Crystal record: Hf3Ni20B6 (Fm-3m)

The starting structure is Materials Project mp-1193581.

Method
VASP relaxed the atoms and the lattice in PBE, with PBE PAW potentials (B, Ni_pv, Hf_pv), a 520 eV cutoff, Gaussian smearing of 0.1 eV and 4×4×4 k-points along the computed cell's own vectors. The spins are collinear and spin–orbit coupling is left out, so no moment has an orbital part. An atom's moment is the part within a sphere round it, so the atoms' moments needn't add up to the cell's.

Computing times, on virtual CPUs of a shared Intel Xeon server
Method | k-points | Work | Runs | Total CPU time
PBE (VASP) | 4×4×4 | 1 cell of 29 atoms, relaxed | 2 | 58 min
A total includes any relaxation, mostly from another method's geometry, and further runs for band edges, spin states, other properties or references, whose cells and meshes can differ.

The PBE formation energy is against the pure elements, each relaxed by the same method, and has no fitted corrections. In a test on known compounds, such values lay typically 0.05 eV per atom from measured enthalpies, and over 0.18 in one case of ten. It doesn't show whether the crystal is stable against other compounds.

Structure
The crystal is cubic, Fm-3m (No. 225), with a = 10.647 Å. These and the sites are of the conventional cell, and the computed one has 29 atoms.

Element | Site | Position | Spin moment in PBE (μB)
B | 24e | 0, 0, 0.2669 | 0.00
Ni | 32f | 0.1140, 0.1140, 0.3860 | 0.00
Ni | 48h | 0, 0.1722, 0.1722 | 0.00
Hf | 4a | 0, 0, 0 | 0.00
Hf | 8c | 1/4, 1/4, 1/4 | 0.00

Results
Net spin moment of the 29-atom cell: PBE gives 0.00 μB
Formation energy: PBE gives −0.454 eV/atom
Volume: PBE gives 10.40 Å³ per atom

In PBE the state given has no atom with a moment of 0.1 μB or more, and no gap or one of under 0.1 eV. Its spins started with sizes of 1.5 μB on Ni. The crystal was relaxed from a start with parallel spins. No antiparallel start was tried, and one might keep its moments. The relaxation kept the symmetry of the atoms and their starting spins. Any distortions of under 0.02 Å were then averaged out.